Relaxed structures: ZrTi2Se6

Biaxial strain was applied to ZrTi2Se6 in the (0001) plane. Positive strain is tensile. The atoms and the rest of the lattice relaxed, so that the only stress is the imposed one.

ZrTi2Se6 (R-3), relaxed in optB88-vdW (CP2K):
{"group": "R-3", "cell": {"a": 6.324, "c": 18.57}, "sites": [["Se", "18f", 0.0003, 0.3463, 0.9159], ["Ti", "6c", 0, 0, 0.3335], ["Zr", "3a", 0, 0, 0]]}

ZrTi2Se6 (R-3), +1.5% biaxial strain in the (0001) plane, relaxed in r2SCAN+D3(BJ) (our DFT code):
{"group": "R-3", "cell": {"a": 6.377, "c": 18.07}, "sites": [["Se", "18f", 0.0003, 0.6536, 0.9165], ["Ti", "6c", 0, 0, 0.3336], ["Zr", "3a", 0, 0, 0]]}

ZrTi2Se6 (R-3), +1.5% biaxial strain in the (0001) plane, relaxed in rVV10 (our DFT code):
{"group": "R-3", "cell": {"a": 6.442, "c": 18.115}, "sites": [["Se", "18f", 0.0002, 0.3462, 0.9149], ["Ti", "6c", 0, 0, 0.3335], ["Zr", "3a", 0, 0, 0]]}

ZrTi2Se6 (R-3), +1.5% biaxial strain in the (0001) plane, relaxed in HSE06+D3(BJ) (our DFT code):
{"group": "R-3", "cell": {"a": 6.27, "c": 17.41}, "sites": [["Se", "18f", 0.0005, 0.653, 0.913], ["Ti", "6c", 0, 0, 0.3336], ["Zr", "3a", 0, 0, 0]]}

ZrTi2Se6 (R-3), +3% biaxial strain in the (0001) plane, relaxed in r2SCAN+D3(BJ) (our DFT code):
{"group": "R-3", "cell": {"a": 6.472, "c": 17.922}, "sites": [["Se", "18f", 0.0003, 0.6537, 0.9171], ["Ti", "6c", 0, 0, 0.3336], ["Zr", "3a", 0, 0, 0]]}

ZrTi2Se6 (R-3), +3% biaxial strain in the (0001) plane, relaxed in rVV10 (our DFT code):
{"group": "R-3", "cell": {"a": 6.537, "c": 17.936}, "sites": [["Se", "18f", 0.0001, 0.3461, 0.9154], ["Ti", "6c", 0, 0, 0.3334], ["Zr", "3a", 0, 0, 0]]}

ZrTi2Se6 (R-3), +3% biaxial strain in the (0001) plane, relaxed in HSE06+D3(BJ) (our DFT code):
{"group": "R-3", "cell": {"a": 6.363, "c": 17.291}, "sites": [["Se", "18f", 0.0005, 0.3475, 0.9137], ["Ti", "6c", 0, 0, 0.3336], ["Zr", "3a", 0, 0, 0]]}

ZrTi2Se6 (R-3), +4.5% biaxial strain in the (0001) plane, relaxed in r2SCAN+D3(BJ) (our DFT code):
{"group": "R-3", "cell": {"a": 6.566, "c": 17.769}, "sites": [["Se", "18f", 0.0003, 0.6538, 0.9177], ["Ti", "6c", 0, 0, 0.3335], ["Zr", "3a", 0, 0, 0]]}

ZrTi2Se6 (R-3), +4.5% biaxial strain in the (0001) plane, relaxed in rVV10 (our DFT code):
{"group": "R-3", "cell": {"a": 6.633, "c": 17.757}, "sites": [["Se", "18f", 0, 0.3459, 0.9159], ["Ti", "6c", 0, 0, 0.3332], ["Zr", "3a", 0, 0, 0]]}

ZrTi2Se6 (R-3), +4.5% biaxial strain in the (0001) plane, relaxed in HSE06+D3(BJ) (our DFT code):
{"group": "R-3", "cell": {"a": 6.456, "c": 17.158}, "sites": [["Se", "18f", 0.0005, 0.3474, 0.9144], ["Ti", "6c", 0, 0, 0.3336], ["Zr", "3a", 0, 0, 0]]}

ZrTi2Se6 (R-3), +4.5% biaxial strain in the (0001) plane, relaxed in optB88-vdW (CP2K):
{"group": "R-3", "cell": {"a": 6.609, "c": 17.977}, "sites": [["Se", "18f", 0.0001, 0.6542, 0.9171], ["Ti", "6c", 0, 0, 0.3333], ["Zr", "3a", 0, 0, 0]]}

ZrTi2Se6 (R-3), +4.5% biaxial strain in the (0001) plane, other dimensions held, relaxed in r2SCAN+D3(BJ) (our DFT code):
{"group": "R-3", "cell": {"a": 6.566, "c": 18.225}, "sites": [["Se", "18f", 0.0003, 0.6538, 0.9195], ["Ti", "6c", 0, 0, 0.3338], ["Zr", "3a", 0, 0, 0]]}

ZrTi2Se6 (R-3), +4.5% biaxial strain in the (0001) plane, other dimensions held, relaxed in rVV10 (our DFT code):
{"group": "R-3", "cell": {"a": 6.633, "c": 18.322}, "sites": [["Se", "18f", 0.0003, 0.346, 0.9181], ["Ti", "6c", 0, 0, 0.3341], ["Zr", "3a", 0, 0, 0]]}

ZrTi2Se6 (R-3), +4.5% biaxial strain in the (0001) plane, other dimensions held, relaxed in HSE06+D3(BJ) (our DFT code):
{"group": "R-3", "cell": {"a": 6.456, "c": 17.526}, "sites": [["Se", "18f", 0.0004, 0.3474, 0.9158], ["Ti", "6c", 0, 0, 0.3335], ["Zr", "3a", 0, 0, 0]]}
